Relaxed structures: Fe3Ge

The amount of In in Fe3Ge was varied, by putting it in place of one Fe atom (next to 4 Fe and 4 Ge) in cells of 32, 16 and 8 atoms. In each cell the atoms and the lattice relaxed.

In substituting for Fe (next to 4 Fe and 4 Ge) in Fe3Ge (Fm-3m), 4.17% In, spin-polarized, relaxed in PBEsol:
{"group": "F-43m", "cell": {"a": 11.406}, "sites": [["Fe", "4b", 0, 0, 0.5], ["Fe", "4c", 0.25, 0.25, 0.25], ["Fe", "4d", 0.25, 0.25, 0.75], ["Fe", "16e", 0.1236, 0.1236, 0.6236], ["Fe", "16e", 0.131, 0.131, 0.131], ["Fe", "24f", 0, 0, 0.2475], ["Fe", "24g", 0, 0.25, 0.75], ["Ge", "16e", 0.124, 0.124, 0.376], ["Ge", "16e", 0.1338, 0.1338, 0.8662], ["In", "4a", 0, 0, 0]]}

In substituting for Fe (next to 4 Fe and 4 Ge) in Fe3Ge (Fm-3m), 8.33% In, spin-polarized, relaxed in PBEsol:
{"group": "P-43m", "cell": {"a": 5.767}, "sites": [["Fe", "1a", 0, 0, 0], ["Fe", "3c", 0, 0.5, 0.5], ["Fe", "3d", 0, 0, 0.5], ["Fe", "4e", 0.2403, 0.2403, 0.2403], ["Ge", "4e", 0.2339, 0.2339, 0.7661], ["In", "1b", 0.5, 0.5, 0.5]]}

In substituting for Fe (next to 4 Fe and 4 Ge) in Fe3Ge (Fm-3m), 16.7% In, spin-polarized, relaxed in PBEsol:
8
Lattice="0 -2.58 -2.58 0 -2.58 2.58 -7.7529 0 0" pbc="T T T"
In -5.815 -1.29 -1.29
Fe -1.938 -1.29 -1.29
Fe -3.761 -2.58 0
Ge -0.312 -2.58 0
Ge -3.564 0 0
Fe -0.115 0 0
Fe -5.815 -1.29 1.29
Fe -1.938 -1.29 1.29

In substituting for Fe (next to 4 Fe and 4 Ge) in Fe3Ge (Fm-3m), 16.7% In, spin-polarized, relaxed in HSE06 (doubtful):
8
Lattice="0 -2.6768 -2.6768 0 -2.6768 2.6768 -8.167 0 0" pbc="T T T"
In -6.125 -1.338 -1.338
Fe -2.042 -1.338 -1.338
Fe -3.99 -2.677 0
Ge -0.243 -2.677 0
Ge -3.841 0 0
Fe -0.094 0 0
Fe -6.125 -1.338 1.338
Fe -2.042 -1.338 1.338
